V6Bi3Sb (R3m)

V6Bi3Sb was derived from V3Sb2 (R-3m) by replacing 75% of the Sb by Bi in an ordered pattern.

Structure relaxed by r2SCAN in the program VASP. Also run on that structure: rev-vdW-DF2 (VASP). Relaxed separately: PBEsol (GPAW) and the machine-learned potential PET-MAD-S 1.6.

Computing times, on virtual CPUs of a shared Intel Xeon server
Method | k-points | One run
r2SCAN (VASP) | 7×7×7 | not given
PBEsol (GPAW) | 7×7×7 | 3.2 min on 8 CPUs
rev-vdW-DF2 (VASP) | 7×7×7 | not given
MS2 (VASP) | 7×7×7 | not given
PET-MAD-S 1.6 | n/a | under 1 s on 1 CPU
One run is the wall time to compute the 10-atom cell from scratch, at fixed geometry with those k-points, plus any analysis of its bands, orbitals and charges, which differs between methods.

The density of states is a broadened average over interpolated bands, and can be 20% or more from the value at the Fermi level itself.

Trigonal, R3m (No. 160, hexagonal axes), with a = 5.632 Å, c = 20.409 Å
V 9b (0.0217, 0.5108, 0.1126), 9b (0.1818, 0.3635, 0.2206)
Bi 3a (0, 0, 0.1040), 3a (0, 0, 0.8967), 3a (0, 0, 0.3299)
Sb 3a (0, 0, 0.6700)

Property | r2SCAN | PBEsol | PET-MAD-S 1.6 | rev-vdW-DF2
Formation energy (eV/atom) | 0.054 | 0.041 | 0.048 | n/a
Volume per atom (Å³) | 18.69 | 18.12 | 18.82 | n/a
Density of states within 0.4 eV of E_F (states/eV per atom) | 0.83 | 0.94 | n/a | 0.93

It has no band gap in r2SCAN, and the states at the Fermi level are mainly V d.

At 0 K, PET-MAD-S 1.6 finds it unstable against strain. In r2SCAN it is unstable against its elements.